Relaxed structures: KHg2AlS4

In KHg2AlS4, a fraction x of the Hg atoms was replaced by Zn. Every composition used one cell of 8 atoms with 2 of these sites, and the atoms and the lattice relaxed.

KHg2AlS4 (I222), relaxed in r2SCAN+D3(BJ)+SOC:
{"group": "I222", "cell": {"a": 6.433, "b": 7.511, "c": 8.33}, "sites": [["Al", "2c", 0, 0, 0.5], ["Hg", "4j", 0, 0.5, 0.1843], ["K", "2a", 0, 0, 0], ["S", "8k", 0.2006, 0.1797, 0.3463]]}

KZnHgAlS4 (C2), unstable to distortion according to a learned potential, relaxed in PBEsol (doubtful: two programs disagree under PBEsol):
{"group": "C2", "cell": {"a": 9.214, "b": 8.467, "c": 6.295, "beta": 130.92}, "sites": [["Al", "2a", 0, 0.4993, 0], ["Hg", "2b", 0, 0.3182, 0.5], ["K", "2a", 0, 0.9894, 0], ["S", "4c", 0.1801, 0.6467, 0.9542], ["S", "4c", 0.2025, 0.3469, 0.39], ["Zn", "2b", 0, 0.7059, 0.5]]}

KZnHgAlS4 (C2), unstable to distortion according to a learned potential, relaxed in r2SCAN+D3(BJ)+SOC:
{"group": "C2", "cell": {"a": 9.216, "b": 8.414, "c": 6.327, "beta": 131.19}, "sites": [["Al", "2a", 0, 0.4993, 0], ["Hg", "2b", 0, 0.314, 0.5], ["K", "2a", 0, 0.9898, 0], ["S", "4c", 0.1789, 0.6458, 0.9536], ["S", "4c", 0.2021, 0.3475, 0.39], ["Zn", "2b", 0, 0.7102, 0.5]]}

KZn2AlS4 (I-42m), relaxed in r2SCAN+D3(BJ)+SOC:
{"group": "I-42m", "cell": {"a": 6.185, "c": 9.012}, "sites": [["Al", "2b", 0, 0, 0.5], ["K", "2a", 0, 0, 0], ["S", "8i", 0.2043, 0.2043, 0.3517], ["Zn", "4d", 0, 0.5, 0.25]]}
